Relaxed structures from a DFT study of interstitial N in MoSi2 (P6222)

They can include metastable forms and reference structures, such as a clean host or a free molecule. Learned potentials proposed many of the starting structures, and made any amorphous part.

A periodic cell (Mo24NSi48, charge -3), relaxed in r2SCAN:
73
Lattice="0 -7.9397 -6.5772 0 -7.9397 6.5772 -9.1679 0 -6.5772" pbc="T T T"
Si -8.099 -8.508 -10.931
Si -5.742 -8.564 -8.794
Mo -8.025 -9.93 -8.739
Si -8.076 -7.273 -8.716
Mo -5.742 -5.941 -8.738
Si -8.014 -4.566 -8.712
Si -6.879 -10.653 -6.565
Si -4.631 -9.23 -6.586
Mo -2.376 -7.957 -6.566
Mo -6.889 -7.936 -6.551
Si -4.593 -6.631 -6.578
Si -6.889 -5.248 -6.564
Mo -4.586 -3.948 -6.551
Si -6.852 -2.633 -6.622
Si -9.152 -14.582 -6.456
Si -6.888 -13.367 -6.529
Mo -9.16 -11.911 -6.549
Mo -4.603 -11.933 -6.544
N -8.415 -0.277 -6.074
Si -5.874 -15.192 -4.481
Si -5.805 -12.578 -4.368
Si -3.438 -11.288 -4.358
Si -8.02 -11.246 -4.364
Mo -5.729 -9.933 -4.397
Si -8.055 -8.577 -4.375
Si -3.459 -8.598 -4.374
Si -5.709 -7.271 -4.406
Mo -8.037 -5.941 -4.377
Mo -3.445 -5.944 -4.412
Si -5.786 -4.564 -4.39
Si -3.432 -3.308 -4.376
Si -8.027 -3.242 -4.395
Mo -5.786 -1.92 -4.404
Mo -1.19 -9.956 -4.314
Si -1.199 -7.245 -4.348
Si -1.185 -4.603 -4.349
Mo -8.104 -13.782 -4.181
Si -5.579 -8.598 -2.309
Mo -5.654 -5.91 -2.272
Si -3.502 -15.23 -2.187
Si -3.416 -12.575 -2.165
Si -5.75 -11.252 -2.195
Si -1.152 -11.277 -2.162
Mo -8.051 -9.949 -2.242
Mo -3.403 -9.95 -2.208
Si -1.111 -8.582 -2.185
Si -8.02 -7.29 -2.203
Si -3.419 -7.264 -2.189
Si -7.964 -4.62 -2.164
Si -3.442 -4.622 -2.182
Si -5.749 -3.31 -2.193
Si -1.202 -3.311 -2.181
Mo -3.487 -1.993 -2.198
Mo -1.109 -13.918 -2.126
Mo -1.204 -5.941 -2.121
Mo -6.588 -7.954 -0.299
Si -4.518 -9.228 -0.051
Si -0.263 -1.508 -0.121
Si -2.302 -13.205 0.017
Si -2.279 -10.604 0.015
Si -0.011 -9.247 0.019
Mo -2.257 -7.949 0.017
Si -0.001 -6.652 0.03
Si -4.548 -6.638 -0.001
Si -2.314 -5.271 0.031
Mo -0.016 -3.962 0.025
Si -2.397 -2.693 0.042
Mo -1.178 -9.902 2.208
Si -3.502 -8.565 2.185
Si -1.151 -7.271 2.215
Mo -3.429 -5.951 2.223
Si -1.162 -4.628 2.238
Si -1.136 -8.563 4.386

A periodic cell (Mo24NSi48, charge -1), relaxed in r2SCAN:
73
Lattice="0 -7.9397 -6.5772 0 -7.9397 6.5772 -9.1679 0 -6.5772" pbc="T T T"
Si -7.997 -8.604 -10.971
Mo -8.031 -9.932 -8.779
Si -5.695 -8.605 -8.762
Si -8.052 -7.306 -8.778
Mo -5.719 -5.951 -8.766
Si -7.988 -4.635 -8.769
Mo -9.159 -11.901 -6.571
Si -6.858 -10.62 -6.58
Si -9.164 -9.224 -6.592
Si -4.595 -9.245 -6.579
Mo -6.869 -7.948 -6.588
Mo -2.361 -7.905 -6.578
Si -4.596 -6.654 -6.58
Si -9.151 -6.632 -6.594
Si -6.878 -5.267 -6.585
Mo -9.159 -3.997 -6.591
Si -6.853 -13.24 -6.549
Si -6.866 -2.658 -6.543
Mo -1.105 -9.906 -4.454
Si -5.728 -12.558 -4.383
Si -7.993 -11.268 -4.385
Si -3.408 -11.245 -4.412
Mo -5.727 -9.923 -4.384
Si -8.035 -8.607 -4.399
Si -3.464 -8.581 -4.392
Si -5.726 -7.29 -4.378
Si -1.132 -7.317 -4.368
Mo -8.006 -5.958 -4.41
Mo -3.457 -5.944 -4.385
Si -5.731 -4.629 -4.381
Si -1.178 -4.614 -4.378
Si -7.994 -3.33 -4.388
Si -3.425 -3.321 -4.384
Si -5.628 -15.232 -4.325
Mo -8.007 -13.863 -4.337
Mo -5.669 -2.025 -4.347
Mo -1.198 -13.853 -2.286
Si -3.463 -15.217 -2.21
Si -3.425 -12.539 -2.237
Si -5.757 -11.259 -2.19
Si -1.156 -11.255 -2.229
Mo -8.017 -9.971 -2.216
Mo -3.41 -9.923 -2.221
Si -5.737 -8.581 -2.183
Si -1.118 -8.611 -2.2
Si -8.116 -7.314 -2.246
Si -3.462 -7.291 -2.195
Mo -5.753 -5.983 -2.18
Mo -1.154 -5.97 -2.211
Si -8.004 -4.678 -2.176
Si -3.407 -4.621 -2.195
Si -5.776 -3.351 -2.183
Si -1.161 -3.321 -2.196
Mo -3.429 -1.987 -2.185
N -8.46 -7.566 -0.525
Si -2.397 -13.183 -0.064
Si -0.017 -1.229 -0.088
Mo -4.579 -11.899 -0.013
Si -2.263 -10.611 -0.018
Si -4.515 -9.287 -0.013
Mo -2.259 -7.943 -0.006
Si -4.53 -6.668 0.013
Si -2.287 -5.274 -0.018
Mo -4.578 -3.969 -0.01
Si -2.278 -2.671 -0.021
Si -0.276 -14.311 0.18
Mo -6.648 -8.005 0.173
Mo -1.141 -9.931 2.159
Si -3.421 -8.596 2.184
Si -1.106 -7.295 2.179
Mo -3.429 -5.937 2.172
Si -1.163 -4.604 2.159
Si -1.172 -8.603 4.359

A periodic cell (Mo24NSi48, charge -2, atomic moments summing to 0.8 μB), relaxed in r2SCAN:
73
Lattice="0 -7.9397 -6.5772 0 -7.9397 6.5772 -9.1679 0 -6.5772" pbc="T T T"
Si -7.994 -8.594 -10.958
Mo -8.03 -9.933 -8.775
Si -5.693 -8.604 -8.756
Si -8.053 -7.303 -8.776
Mo -5.718 -5.948 -8.761
Si -7.994 -4.637 -8.775
Mo -9.162 -11.912 -6.577
Si -6.861 -10.626 -6.58
Si -9.167 -9.223 -6.596
Si -4.596 -9.244 -6.576
Mo -6.87 -7.945 -6.59
Mo -2.365 -7.905 -6.579
Si -4.601 -6.65 -6.575
Si -9.15 -6.632 -6.595
Si -6.881 -5.249 -6.584
Mo -9.159 -3.988 -6.589
Si -6.865 -2.594 -6.584
Si -6.853 -13.246 -6.542
Mo -1.099 -9.904 -4.456
Si -5.73 -12.556 -4.381
Si -8.004 -11.288 -4.403
Si -3.408 -11.241 -4.406
Mo -5.73 -9.925 -4.394
Si -8.047 -8.604 -4.413
Si -3.469 -8.582 -4.391
Si -5.732 -7.302 -4.369
Si -1.136 -7.316 -4.377
Mo -8.006 -5.956 -4.413
Mo -3.463 -5.946 -4.385
Si -5.731 -4.625 -4.38
Si -1.182 -4.615 -4.383
Si -7.978 -3.323 -4.397
Si -3.429 -3.317 -4.388
Si -5.606 -15.213 -4.3
Mo -8.025 -13.862 -4.332
Mo -5.661 -2.024 -4.333
Mo -1.191 -13.857 -2.277
Mo -8.046 -10.009 -2.298
Si -3.46 -15.216 -2.205
Si -3.425 -12.533 -2.228
Si -5.779 -11.255 -2.196
Si -1.154 -11.251 -2.228
Mo -3.41 -9.922 -2.222
Si -1.122 -8.608 -2.203
Si -8.098 -7.336 -2.235
Si -3.475 -7.296 -2.192
Mo -5.755 -5.994 -2.18
Mo -1.159 -5.97 -2.21
Si -8.004 -4.687 -2.178
Si -3.407 -4.624 -2.195
Si -5.774 -3.354 -2.181
Si -1.167 -3.323 -2.21
Mo -3.428 -1.986 -2.177
Si -5.78 -8.597 -2.141
N -8.432 -7.613 -0.517
Si -2.392 -13.184 -0.059
Si -0.005 -1.258 -0.102
Mo -4.583 -11.89 -0.017
Si -2.273 -10.608 -0.027
Si -4.525 -9.266 -0.005
Mo -2.254 -7.933 -0.008
Si -4.511 -6.659 0.028
Si -2.282 -5.27 -0.016
Mo -4.577 -3.973 -0.006
Si -2.277 -2.669 -0.021
Si -0.258 -14.341 0.156
Mo -6.605 -7.966 0.238
Mo -1.165 -9.929 2.136
Si -3.409 -8.599 2.186
Si -1.107 -7.293 2.18
Mo -3.415 -5.925 2.185
Si -1.153 -4.6 2.164
Si -1.167 -8.607 4.353

A periodic cell (Mo24NSi48, charge -1), relaxed in r2SCAN:
73
Lattice="0 -7.9397 -6.5772 0 -7.9397 6.5772 -9.1679 0 -6.5772" pbc="T T T"
Si -8.039 -8.61 -10.909
Mo -5.768 -5.965 -8.766
Mo -8.009 -9.968 -8.736
Si -5.735 -8.605 -8.749
Si -8.075 -7.304 -8.734
Si -8.035 -4.628 -8.705
Si -6.899 -13.232 -6.552
Si -6.885 -10.64 -6.556
Si -4.631 -9.266 -6.574
Mo -6.891 -7.958 -6.551
Mo -2.32 -7.957 -6.579
Si -4.639 -6.651 -6.609
Si -6.897 -5.251 -6.553
Si -6.888 -2.667 -6.554
Mo -4.604 -11.925 -6.532
Si -9.167 -9.272 -6.534
Si -9.131 -6.657 -6.507
Mo -9.167 -3.909 -6.482
Mo -3.591 -5.9 -4.548
Si -5.734 -15.241 -4.364
Mo -8.097 -13.917 -4.37
Si -5.784 -12.572 -4.355
Si -8.046 -11.28 -4.354
Si -3.442 -11.276 -4.361
Mo -5.78 -9.962 -4.375
Si -8.044 -8.605 -4.356
Si -3.542 -8.645 -4.432
Si -1.131 -7.39 -4.442
Si -5.721 -7.3 -4.372
Mo -8.023 -5.962 -4.352
Si -5.752 -4.632 -4.396
Si -1.194 -4.618 -4.362
Si -3.456 -3.324 -4.372
Mo -5.742 -1.988 -4.363
Mo -1.162 -9.923 -4.33
Si -8.006 -3.321 -4.349
N -2.313 -6.889 -3.272
Si -3.491 -15.24 -2.185
Mo -1.164 -13.905 -2.184
Si -3.441 -12.561 -2.174
Si -5.796 -11.262 -2.18
Si -1.191 -11.28 -2.167
Mo -8.046 -9.928 -2.174
Mo -3.463 -9.922 -2.207
Si -5.742 -8.61 -2.197
Si -8.062 -7.303 -2.171
Mo -5.701 -5.98 -2.157
Si -7.996 -4.638 -2.171
Si -3.425 -4.618 -2.159
Si -5.752 -3.343 -2.174
Si -1.179 -3.326 -2.15
Mo -3.461 -1.993 -2.175
Si -1.074 -8.656 -2.085
Si -3.485 -7.378 -2.089
Mo -1.038 -5.902 -1.985
Si -0.014 -14.573 -0.01
Si -2.325 -13.198 -0.01
Mo -0.017 -11.93 0.01
Mo -4.614 -11.847 -0.038
Si -2.304 -10.604 0.018
Si -4.611 -9.254 0.002
Mo -6.894 -7.945 0.029
Si -2.305 -2.664 0.029
Si -0.022 -1.315 0.04
Mo -2.295 -7.963 0.059
Si -4.585 -6.639 0.051
Si -2.302 -5.251 0.054
Mo -1.157 -9.931 2.218
Si -3.478 -8.607 2.213
Si -1.138 -7.297 2.229
Mo -3.458 -5.963 2.221
Si -1.173 -4.621 2.224
Si -1.138 -8.606 4.414

A periodic cell (Mo24NSi48, charge -2, atomic moments summing to 0.8 μB), relaxed in r2SCAN:
73
Lattice="0 -7.9397 -6.5772 0 -7.9397 6.5772 -9.1679 0 -6.5772" pbc="T T T"
Si -8.045 -8.573 -10.953
Si -8.042 -7.286 -8.769
Mo -5.786 -5.98 -8.844
Si -8.033 -4.646 -8.768
Mo -8.055 -9.937 -8.746
Si -5.739 -8.551 -8.745
Si -6.902 -13.209 -6.585
Mo -9.164 -11.912 -6.566
Mo -4.585 -11.908 -6.558
Si -6.889 -10.612 -6.563
Si -4.591 -9.21 -6.572
Mo -6.877 -7.95 -6.555
Mo -2.293 -7.945 -6.611
Si -9.144 -6.651 -6.581
Si -4.549 -6.575 -6.586
Si -6.851 -5.259 -6.614
Si -6.851 -2.681 -6.591
N -4.432 -4.473 -4.881
Si -5.745 -15.226 -4.395
Mo -8.048 -13.899 -4.421
Si -5.763 -12.566 -4.41
Si -8.028 -11.274 -4.388
Si -3.423 -11.253 -4.404
Mo -5.737 -9.925 -4.397
Mo -1.143 -9.926 -4.404
Si -8.038 -8.586 -4.387
Si -3.424 -8.608 -4.375
Si -5.665 -7.272 -4.388
Si -1.122 -7.31 -4.375
Mo -8.01 -5.955 -4.414
Si -1.198 -4.654 -4.401
Si -8.041 -3.253 -4.418
Si -3.462 -3.165 -4.355
Mo -5.801 -1.868 -4.309
Mo -3.343 -6.115 -4.22
Si -5.969 -4.518 -4.174
Si -3.368 -12.57 -2.281
Si -5.839 -11.265 -2.283
Si -3.491 -15.228 -2.194
Mo -1.117 -13.899 -2.223
Si -1.16 -11.259 -2.19
Mo -8.054 -9.928 -2.227
Mo -3.418 -9.938 -2.225
Si -5.704 -8.611 -2.19
Si -1.125 -8.606 -2.187
Si -8.04 -7.292 -2.194
Si -8.02 -4.625 -2.184
Si -3.397 -4.639 -2.15
Si -1.172 -3.33 -2.198
Mo -3.447 -1.994 -2.182
Si -3.469 -7.356 -2.132
Mo -5.758 -5.981 -2.142
Mo -1.106 -5.962 -2.147
Si -5.745 -3.28 -2.123
Mo -4.577 -11.928 -0.33
Si -0.01 -14.589 -0.008
Si -2.326 -13.248 -0.02
Si -2.305 -10.657 -0.019
Si -4.61 -9.326 0.013
Si -0.018 -9.246 0
Mo -6.883 -7.964 -0.007
Mo -2.297 -7.954 0.015
Si -4.581 -6.668 0.018
Si -2.292 -5.274 0
Mo -0.008 -3.954 0.006
Si -2.278 -2.674 -0.011
Si 0 -1.306 -0.012
Mo -1.178 -9.941 2.175
Si -3.51 -8.561 2.193
Si -1.134 -7.298 2.185
Mo -3.43 -5.95 2.179
Si -1.158 -4.623 2.181
Si -1.129 -8.596 4.376

A periodic cell (Mo24NSi48, charge -3), relaxed in r2SCAN:
73
Lattice="0 -7.9397 -6.5772 0 -7.9397 6.5772 -9.1679 0 -6.5772" pbc="T T T"
Si -7.992 -8.578 -10.936
Mo -8.034 -9.922 -8.767
Si -8.054 -7.283 -8.772
Mo -5.716 -5.928 -8.757
Si -8.003 -4.619 -8.784
Si -5.69 -8.586 -8.743
Si -9.151 -1.264 -6.69
Si -6.865 -10.616 -6.587
Si -4.595 -9.224 -6.574
Mo -6.877 -7.923 -6.592
Mo -2.371 -7.886 -6.576
Si -9.152 -6.613 -6.595
Si -4.608 -6.629 -6.57
Si -6.885 -5.213 -6.585
Mo -9.156 -3.96 -6.587
Si -6.868 -2.496 -6.64
Si -6.853 -13.226 -6.537
Mo -1.098 -9.887 -4.452
Si -5.728 -12.544 -4.38
Si -8.005 -11.294 -4.429
Si -3.412 -11.222 -4.404
Mo -5.73 -9.92 -4.422
Si -8.06 -8.586 -4.435
Si -3.476 -8.571 -4.388
Si -5.739 -7.304 -4.358
Si -1.134 -7.298 -4.385
Mo -8.008 -5.94 -4.411
Mo -3.473 -5.933 -4.38
Si -5.731 -4.606 -4.377
Si -1.185 -4.604 -4.388
Si -7.959 -3.298 -4.409
Si -3.436 -3.298 -4.385
Si -5.575 -15.191 -4.268
Mo -8.038 -13.85 -4.333
Mo -5.646 -2.011 -4.296
Mo -8.078 -10.021 -2.393
Mo -1.189 -13.846 -2.267
Si -3.459 -15.201 -2.199
Si -3.431 -12.508 -2.219
Si -5.805 -11.226 -2.205
Si -1.158 -11.231 -2.226
Mo -3.417 -9.904 -2.22
Si -1.129 -8.588 -2.205
Si -8.09 -7.352 -2.225
Si -3.497 -7.289 -2.187
Mo -5.768 -5.997 -2.178
Mo -1.164 -5.954 -2.209
Si -8.009 -4.682 -2.178
Si -3.404 -4.612 -2.192
Si -5.78 -3.353 -2.177
Si -1.174 -3.31 -2.219
Mo -3.422 -1.97 -2.163
Si -5.848 -8.611 -2.082
N -8.412 -7.641 -0.51
Si -2.393 -13.17 -0.054
Mo -4.592 -11.864 -0.016
Mo -0.003 -11.908 -0.007
Si -2.292 -10.591 -0.033
Si -4.546 -9.232 0.013
Si -0.006 -9.209 -0.025
Mo -2.257 -7.911 -0.011
Si -4.499 -6.637 0.045
Si -2.278 -5.254 -0.014
Mo -4.575 -3.967 -0.011
Si -2.275 -2.654 -0.018
Si -0.252 -14.353 0.131
Mo -6.579 -7.914 0.311
Mo -1.188 -9.911 2.113
Si -3.394 -8.592 2.191
Si -1.11 -7.275 2.183
Mo -3.397 -5.903 2.2
Si -1.141 -4.58 2.169
Si -1.172 -8.602 4.348

A periodic cell (Mo24NSi48, charge -3), relaxed in r2SCAN:
73
Lattice="0 -7.9397 -6.5772 0 -7.9397 6.5772 -9.1679 0 -6.5772" pbc="T T T"
Si -8.02 -8.574 -10.951
Mo -5.766 -5.979 -8.863
Si -8.023 -7.288 -8.775
Si -8.005 -4.648 -8.772
Mo -8.049 -9.947 -8.737
Si -5.715 -8.528 -8.728
Si -9.149 -14.595 -6.593
Si -6.875 -13.211 -6.594
Mo -9.139 -11.922 -6.571
Si -6.867 -10.617 -6.568
Si -4.564 -9.208 -6.575
Mo -6.855 -7.948 -6.56
Mo -2.26 -7.942 -6.616
Si -9.124 -6.656 -6.587
Si -4.518 -6.574 -6.591
Si -6.816 -5.267 -6.622
Mo -9.14 -3.962 -6.579
Si -6.784 -2.685 -6.59
Si -9.126 -1.312 -6.597
N -4.391 -4.446 -4.905
Si -5.719 -15.225 -4.397
Mo -8.025 -13.9 -4.434
Si -5.736 -12.569 -4.422
Si -8.006 -11.279 -4.395
Si -3.387 -11.257 -4.423
Mo -5.712 -9.931 -4.411
Mo -1.106 -9.93 -4.427
Si -8.011 -8.591 -4.394
Si -3.396 -8.602 -4.391
Si -5.64 -7.273 -4.392
Si -1.096 -7.312 -4.382
Mo -7.976 -5.959 -4.422
Si -1.181 -4.656 -4.41
Si -7.999 -3.245 -4.427
Si -3.484 -3.104 -4.375
Mo -3.317 -6.112 -4.228
Si -5.926 -4.507 -4.189
Mo -5.781 -1.833 -4.229
Si -3.319 -12.573 -2.315
Si -5.801 -11.272 -2.304
Mo -3.375 -9.939 -2.27
Si -3.459 -15.223 -2.198
Mo -1.079 -13.908 -2.238
Si -1.123 -11.258 -2.203
Mo -8.026 -9.934 -2.239
Si -5.657 -8.624 -2.185
Si -1.113 -8.617 -2.198
Si -8.003 -7.301 -2.201
Mo -1.083 -5.965 -2.155
Si -7.991 -4.63 -2.195
Si -3.371 -4.633 -2.166
Si -1.147 -3.333 -2.207
Mo -3.411 -1.984 -2.164
Si -3.434 -7.367 -2.14
Mo -5.732 -5.986 -2.147
Si -5.724 -3.284 -2.121
Mo -4.537 -11.963 -0.385
Si -2.299 -13.256 -0.035
Si -2.292 -10.66 -0.042
Si -0.003 -9.25 -0.006
Mo -6.844 -7.983 -0.013
Mo -2.273 -7.963 0.018
Si -4.553 -6.693 0.011
Si -2.267 -5.278 -0.013
Mo -4.559 -3.973 0.01
Si -2.24 -2.683 -0.02
Si -4.59 -9.427 0.058
Mo -1.168 -9.949 2.166
Si -3.508 -8.557 2.192
Si -1.11 -7.307 2.176
Mo -3.396 -5.952 2.166
Si -1.122 -4.627 2.167
Si -1.101 -8.604 4.372

A periodic cell (Mo54NSi108, charge -3), relaxed in r2SCAN:
163
Lattice="0 0 13.1544 13.7519 0 0 6.876 11.9095 0" pbc="T T T"
Si 13.743 1.285 0.011
Si 11.457 2.654 0.001
Si 11.464 5.246 0.012
Si 9.177 6.629 0.019
Mo 11.462 7.937 0.028
Si 9.159 9.221 0.033
Si 13.746 9.22 -0.001
Si 6.867 10.6 0.015
Si 11.454 10.591 0.014
Mo 9.166 11.906 0.013
Si 5.738 4.549 2.136
Mo 17.123 5.934 2.124
Si 5.677 7.266 2.146
Si 3.446 0.625 2.198
Si 8.032 0.639 2.177
Si 12.612 0.619 2.212
Mo 5.72 1.947 2.178
Mo 10.31 1.973 2.189
Mo 14.88 1.957 2.202
Si 3.397 3.296 2.176
Si 8 3.299 2.184
Si 12.579 3.297 2.198
Si 10.315 4.61 2.192
Si 14.902 4.599 2.178
Mo 8.021 5.923 2.162
Mo 12.597 5.932 2.187
Si 10.273 7.268 2.215
Si 14.869 7.268 2.174
Si 8.02 8.54 2.238
Si 12.616 8.572 2.197
Si 17.194 8.566 2.176
Mo 5.724 9.909 2.178
Mo 10.294 9.909 2.214
Mo 14.865 9.913 2.169
Si 7.994 11.225 2.209
Si 12.576 11.242 2.188
Si 17.149 11.254 2.174
Mo 5.663 5.825 4.177
Si 3.399 4.597 4.347
Si 17.153 7.248 4.337
Mo 17.125 9.939 4.31
Si 1.094 0.609 4.397
Si 5.697 0.64 4.38
Si 10.287 0.628 4.377
Mo 3.421 1.967 4.375
Mo 8.013 1.966 4.372
Mo 12.589 1.961 4.394
Si 5.739 3.286 4.363
Si 10.313 3.308 4.38
Si 14.901 3.301 4.38
Si 7.954 4.615 4.378
Si 12.567 4.604 4.384
Mo 10.307 5.929 4.389
Mo 14.864 5.931 4.37
Si 12.603 7.273 4.381
Si 5.656 8.49 4.368
Si 10.25 8.55 4.413
Si 14.848 8.58 4.357
Mo 7.983 9.874 4.413
Mo 12.586 9.916 4.377
Si 10.325 11.239 4.396
Si 19.481 11.168 4.42
Si 14.891 11.255 4.351
Si 7.893 7.231 4.501
N 5.324 8.211 6.082
Si 6.887 5.433 6.516
Si 4.593 6.643 6.453
Si 15.96 10.631 6.529
Mo 6.867 0.008 6.57
Mo 11.457 -0.001 6.586
Si 4.584 1.31 6.573
Si 9.165 1.313 6.568
Si 13.755 1.285 6.583
Si 2.297 2.671 6.567
Si 6.881 2.707 6.566
Si 11.453 2.686 6.576
Mo 4.589 3.96 6.562
Mo 9.171 3.974 6.568
Mo 13.755 3.966 6.575
Si 11.462 5.272 6.582
Si 16.041 5.272 6.551
Si 9.209 6.631 6.606
Si 13.745 6.624 6.571
Mo 11.503 7.935 6.591
Mo 15.961 7.949 6.553
Si 9.248 9.228 6.643
Si 13.74 9.235 6.569
Si 6.905 10.587 6.643
Si 11.47 10.607 6.585
Mo 9.173 11.899 6.584
Si 18.091 9.451 6.722
Mo 7.171 7.961 6.891
Si 5.804 4.637 8.729
Mo 3.483 5.973 8.714
Si 3.478 0.65 8.773
Si 8.044 0.654 8.761
Si 12.636 0.654 8.782
Mo 1.161 1.99 8.765
Mo 5.741 1.989 8.765
Mo 10.321 1.987 8.768
Si 3.446 3.325 8.751
Si 8.024 3.335 8.77
Si 12.598 3.317 8.769
Si 10.34 4.625 8.786
Si 14.939 4.621 8.756
Mo 12.626 5.943 8.78
Si 5.754 7.297 8.801
Si 10.362 7.273 8.797
Si 14.884 7.29 8.754
Si 12.649 8.592 8.787
Si 17.204 8.572 8.778
Mo 10.382 9.943 8.816
Mo 14.893 9.933 8.773
Si 8.013 11.266 8.796
Si 12.607 11.265 8.778
Si 17.168 11.262 8.786
Mo 8.123 5.922 8.859
Si 8.188 8.603 8.903
Mo 19.468 9.984 8.851
Si 5.756 3.322 10.943
Si 3.434 4.625 10.935
Mo 14.916 5.95 10.943
Si 10.294 0.645 10.963
Si 1.136 0.658 10.97
Si 5.717 0.652 10.96
Mo 3.442 1.986 10.952
Mo 8.024 1.966 10.953
Mo 12.613 1.981 10.965
Si 10.346 3.314 10.962
Si 14.925 3.32 10.954
Si 8.006 4.592 10.973
Si 12.591 4.612 10.966
Mo 5.726 5.948 10.962
Mo 10.355 5.953 11.008
Si 8.073 7.277 11
Si 12.628 7.282 10.975
Si 17.213 7.278 10.956
Si 5.708 8.583 10.969
Si 10.321 8.588 10.995
Si 14.88 8.59 10.959
Mo 8.05 9.937 10.995
Mo 12.621 9.921 10.981
Mo 17.172 9.914 10.971
Si 10.349 11.271 10.985
Si 14.918 11.258 10.962
Si 19.509 11.269 10.979
Si 4.574 1.284 13.148
Si 9.164 1.29 13.148
Si 6.87 2.645 13.141
Mo 4.578 3.941 13.136
Mo 9.168 3.94 13.141
Mo 13.751 3.953 13.148
Si 16.03 5.244 13.13
Si 6.877 5.251 13.146
Si 4.572 6.626 13.138
Mo 6.874 7.929 13.145
Mo 16.031 7.936 13.136
Si 18.326 9.225 13.148
Si 16.032 10.594 13.146
Mo 13.745 11.9 13.149
Si 2.283 2.647 13.15
Si 13.749 6.625 13.151
Mo 18.33 11.902 13.151

A periodic cell (Mo54NSi108, charge -1), relaxed in r2SCAN:
163
Lattice="0 0 13.1544 13.7519 0 0 6.876 11.9095 0" pbc="T T T"
Si 4.625 1.281 0.032
Si 2.317 2.656 0.043
Si 6.873 2.676 0.004
Mo 4.584 3.966 0.003
Mo 13.747 3.985 0.015
Si 6.869 5.286 0
Si 16.047 5.262 0.005
Si 9.171 6.643 0.001
Si 13.749 6.655 0.003
Si 13.764 9.235 0.005
Si 9.167 9.255 0.039
Si 11.524 10.568 0.002
Mo 13.774 11.907 0
Si 13.463 1.568 0.189
Mo 9.391 11.858 0.179
Mo 5.765 9.942 2.144
Si 12.609 0.629 2.219
Si 8.048 0.654 2.202
Mo 5.764 1.991 2.218
Mo 10.297 2 2.201
Si 3.428 3.325 2.21
Si 8.007 3.325 2.2
Si 12.567 3.331 2.21
Si 5.757 4.621 2.195
Si 10.326 4.627 2.192
Si 14.928 4.628 2.205
Mo 3.445 5.961 2.194
Mo 8.026 5.958 2.2
Mo 12.608 5.957 2.197
Si 5.719 7.291 2.183
Si 10.307 7.29 2.199
Si 14.886 7.291 2.196
Si 8.052 8.587 2.189
Si 12.631 8.59 2.206
Si 17.222 8.595 2.186
Mo 10.381 9.889 2.235
Mo 14.906 9.92 2.201
Si 8.04 11.251 2.193
Si 12.624 11.251 2.204
Si 17.163 11.265 2.183
Si 3.544 0.642 2.267
Mo 14.907 2.023 2.255
Si 1.121 0.64 4.387
Si 5.722 0.649 4.403
Si 10.292 0.653 4.384
Mo 3.454 1.992 4.404
Mo 8.023 1.986 4.397
Mo 12.593 1.979 4.389
Si 5.754 3.329 4.397
Si 10.329 3.325 4.387
Si 14.923 3.327 4.393
Si 3.421 4.628 4.391
Si 7.999 4.624 4.388
Si 12.585 4.623 4.39
Mo 5.73 5.962 4.383
Mo 10.314 5.953 4.388
Mo 14.901 5.959 4.389
Si 8.044 7.291 4.385
Si 12.629 7.29 4.389
Si 17.213 7.295 4.383
Si 5.719 8.597 4.368
Si 10.295 8.579 4.397
Si 14.879 8.588 4.388
Mo 8.018 9.924 4.381
Mo 12.625 9.926 4.409
Mo 17.202 9.929 4.372
Si 19.503 11.247 4.389
Si 10.348 11.251 4.405
Si 14.916 11.258 4.393
Mo 6.873 -0.001 6.589
Si 4.58 1.293 6.591
Si 9.159 1.291 6.574
Si 13.745 1.294 6.572
Si 2.286 2.671 6.583
Si 6.869 2.667 6.584
Si 11.449 2.668 6.57
Mo 4.581 3.974 6.583
Mo 9.158 3.977 6.571
Mo 13.745 3.972 6.572
Si 6.869 5.271 6.578
Si 11.455 5.272 6.573
Si 16.038 5.267 6.585
Si 4.578 6.634 6.577
Si 9.163 6.635 6.578
Si 13.75 6.638 6.579
Mo 6.872 7.935 6.571
Mo 11.456 7.937 6.578
Mo 16.045 7.937 6.573
Si 9.166 9.239 6.58
Si 13.753 9.234 6.583
Si 18.332 9.233 6.57
Si 6.873 10.604 6.575
Si 11.461 10.607 6.591
Si 16.041 10.603 6.575
Mo 9.167 11.902 6.574
Mo 18.328 11.903 6.569
Mo 10.277 1.991 8.741
Si 12.559 3.334 8.747
Mo 19.464 9.912 8.749
Si 3.442 0.645 8.784
Si 8.033 0.649 8.765
Si 12.618 0.642 8.754
Mo 5.716 1.983 8.778
Mo 14.893 1.985 8.751
Si 3.41 3.311 8.777
Si 7.992 3.32 8.763
Si 5.739 4.614 8.773
Si 10.322 4.63 8.755
Si 14.905 4.607 8.781
Mo 17.177 5.947 8.775
Mo 8.011 5.953 8.768
Mo 12.601 5.959 8.764
Si 5.698 7.282 8.765
Si 10.289 7.292 8.772
Si 14.875 7.281 8.772
Si 8.033 8.572 8.763
Si 12.622 8.586 8.77
Si 17.201 8.582 8.764
Mo 10.308 9.921 8.777
Mo 14.893 9.918 8.765
Si 7.989 11.243 8.762
Si 12.578 11.259 8.781
Si 17.158 11.258 8.76
Si 1.042 0.624 10.925
Si 10.264 0.663 10.936
Mo 12.532 2.023 10.874
Si 10.301 3.333 10.922
Mo 8.017 9.872 10.933
Si 19.438 11.247 10.93
Si 5.694 0.641 10.972
Mo 3.407 1.966 10.976
Mo 8.003 1.99 10.955
Si 5.738 3.317 10.966
Si 14.897 3.267 10.988
Si 3.392 4.599 10.97
Si 7.985 4.62 10.957
Si 12.576 4.614 10.95
Mo 5.716 5.95 10.956
Mo 14.887 5.945 10.971
Mo 10.306 5.953 10.955
Si 8.038 7.272 10.964
Si 12.622 7.283 10.959
Si 17.201 7.283 10.959
Si 5.702 8.582 10.956
Si 10.289 8.582 10.972
Si 14.87 8.583 10.957
Mo 12.613 9.913 10.957
Mo 17.166 9.918 10.952
Si 10.291 11.266 10.978
Si 14.906 11.258 10.954
N 0.682 0.371 12.64
Mo 11.371 0.026 13.141
Si 9.142 1.304 13.15
Si 11.351 2.701 13.097
Mo 9.15 3.983 13.149
Si 11.456 5.283 13.149
Si 4.583 6.639 13.15
Mo 6.877 7.917 13.143
Mo 11.467 7.934 13.15
Si 18.328 9.243 13.141
Si 6.846 10.674 13.059
Mo 16.046 7.94 13.152
Si 16.032 10.605 13.151
